Relaxed structures: Au2Zn2Al

Films of Au2Zn2Al were cut with (010), (100) or (110) faces. Each has the bulk's composition, and bare surfaces. Indices refer to the conventional cell of the ordered crystal (Cmc21). The in-plane lattice was held at the bulk's, and all atoms relaxed.

Au2Zn2Al (Cmc21), relaxed in r2SCAN:
{"group": "Cmc2_1", "cell": {"a": 4.336, "b": 13.75, "c": 5.467}, "sites": [["Al", "4a", 0, 0.1396, 0.9213], ["Au", "4a", 0, 0.0475, 0.5033], ["Au", "4a", 0, 0.2711, 0.5394], ["Zn", "4a", 0, 0.3384, 0.0608], ["Zn", "4a", 0, 0.4561, 0.6749]]}

The (010) surface of Au2Zn2Al (Cmc21), 13.7 Å film, relaxed in PBEsol:
20
Lattice="5.2803 0 0 0 4.3761 0 0 0 26.1295" pbc="T T F"
Au 2.979 0 6.768
Zn 0.333 0 7.266
Al 2.211 2.188 7.701
Au 5.182 2.188 8.829
Zn 3.654 0 9.296
Zn 0.937 0 10.109
Au 2.549 2.188 10.342
Al 4.914 2.188 11.475
Zn 2.885 0 11.939
Au 0.225 0 12.7
Au 2.865 2.188 13.429
Zn 0.245 2.188 14.19
Al 2.274 0 14.654
Au 5.189 0 15.788
Zn 3.577 2.188 16.02
Zn 1.014 2.188 16.833
Au 2.542 0 17.3
Al 4.851 0 18.428
Zn 2.974 2.188 18.864
Au 0.339 2.188 19.361

The (010) surface of Au2Zn2Al (Cmc21), 13.7 Å film, relaxed in r2SCAN:
20
Lattice="5.4697 0 0 0 4.3357 0 0 0 26.1295" pbc="T T F"
Au 3.024 0 6.732
Zn 0.28 0 7.262
Al 2.167 2.168 7.614
Au 5.46 2.168 8.904
Zn 3.843 0 9.209
Zn 1.017 0 10.153
Au 2.73 2.168 10.235
Al 4.987 2.168 11.518
Zn 3.018 0 11.919
Au 0.272 0 12.684
Au 3.007 2.168 13.446
Zn 0.283 2.168 14.21
Al 2.252 0 14.611
Au 5.465 0 15.895
Zn 3.752 2.168 15.977
Zn 1.108 2.168 16.921
Au 2.725 0 17.225
Al 4.902 0 18.515
Zn 3.015 2.168 18.867
Au 0.289 2.168 19.397

The (100) surface of Au2Zn2Al (Cmc21), 8.7 Å film, relaxed in PBEsol:
40
Lattice="5.2803 0 0 0 13.668 0 0 0 19.5473" pbc="T T F"
Zn 3.561 0.485 6.412
Zn 0.417 2.215 6.417
Au 3.065 3.093 6.441
Al 4.981 4.968 6.433
Al 2.341 8.7 6.433
Au 0.424 10.575 6.441
Zn 3.057 11.453 6.417
Zn 0.921 13.183 6.412
Au 2.438 6.085 6.494
Au 5.078 7.583 6.494
Al 2.309 1.864 8.575
Zn 2.945 4.634 8.611
Zn 0.305 9.034 8.611
Al 4.949 11.804 8.575
Au 5.177 0.75 8.727
Zn 0.791 6.248 8.676
Zn 3.431 7.42 8.676
Au 2.537 12.919 8.727
Au 0.188 3.681 8.754
Au 2.828 9.987 8.754
Au 2.828 3.153 10.793
Au 2.537 6.084 10.82
Au 5.177 7.584 10.82
Au 0.188 10.515 10.793
Zn 3.431 0.586 10.871
Zn 0.305 2.2 10.937
Zn 2.945 11.468 10.937
Zn 0.791 13.082 10.871
Al 4.949 4.97 10.972
Al 2.309 8.698 10.972
Au 5.078 0.749 13.053
Al 2.341 1.866 13.114
Au 0.424 3.741 13.106
Zn 3.057 4.619 13.13
Zn 0.921 6.349 13.135
Zn 3.561 7.319 13.135
Zn 0.417 9.049 13.13
Au 3.065 9.927 13.106
Al 4.981 11.802 13.114
Au 2.438 12.919 13.053

The (100) surface of Au2Zn2Al (Cmc21), 8.7 Å film, relaxed in r2SCAN:
40
Lattice="5.4697 0 0 0 13.7437 0 0 0 19.5473" pbc="T T F"
Au 3.158 2.72 6.437
Au 0.424 11.023 6.437
Zn 3.994 0.213 6.537
Zn 0.382 2.27 6.451
Al 4.86 4.782 6.482
Al 2.125 8.962 6.482
Zn 3.117 11.474 6.451
Zn 1.259 13.531 6.537
Au 2.809 6.426 6.554
Au 0.074 7.318 6.554
Zn 2.956 4.531 8.427
Zn 0.221 9.212 8.427
Al 2.223 1.843 8.623
Al 4.958 11.9 8.623
Zn 0.898 6.124 8.659
Zn 3.633 7.62 8.659
Au 0.128 3.66 8.811
Au 2.863 10.083 8.811
Au 5.391 0.724 8.889
Au 2.656 13.019 8.889
Au 2.863 3.212 10.736
Au 2.656 6.147 10.658
Au 5.391 7.596 10.658
Au 0.128 10.532 10.736
Zn 3.633 0.748 10.888
Al 4.958 5.029 10.924
Al 2.223 8.715 10.924
Zn 0.898 12.996 10.888
Zn 0.221 2.341 11.121
Zn 2.956 11.403 11.121
Au 0.074 0.446 12.994
Zn 1.259 6.659 13.01
Zn 3.994 7.085 13.01
Au 2.809 13.298 12.994
Al 2.125 2.09 13.065
Au 0.424 4.151 13.11
Zn 3.117 4.602 13.096
Zn 0.382 9.142 13.096
Au 3.158 9.592 13.11
Al 4.86 11.654 13.065

The (110) surface of Au2Zn2Al (Cmc21), 12.5 Å film, relaxed in PBEsol:
30
Lattice="5.2803 0 0 0 7.1757 0 0 0 25.0464" pbc="T T F"
Zn 0.871 4.191 7.166
Au 3.525 4.148 7.459
Al 4.787 6.43 7.613
Au 2.118 6.584 7.579
Zn 0.782 1.628 7.676
Zn 3.484 1.57 7.716
Al 2.062 3.221 9.473
Au 4.731 2.872 9.845
Au 0.706 5.416 9.935
Zn 3.399 5.606 9.934
Au 2.48 0.875 10.418
Al 5.145 0.51 10.558
Au 2.433 4.193 11.973
Zn 5.064 4.471 12.3
Zn 3.819 2.029 12.469
Zn 1.179 1.952 12.577
Zn 2.424 6.686 12.747
Au 5.073 6.964 13.073
Al 2.505 3.471 14.488
Au 5.12 3.107 14.628
Zn 0.759 5.551 15.112
Au 3.346 5.741 15.112
Au 2.091 1.109 15.202
Al 4.702 0.76 15.574
Zn 0.844 2.411 17.33
Zn 3.422 2.354 17.371
Al 2.146 4.727 17.433
Au 4.758 4.573 17.467
Au 0.885 7.009 17.588
Zn 3.512 6.966 17.88
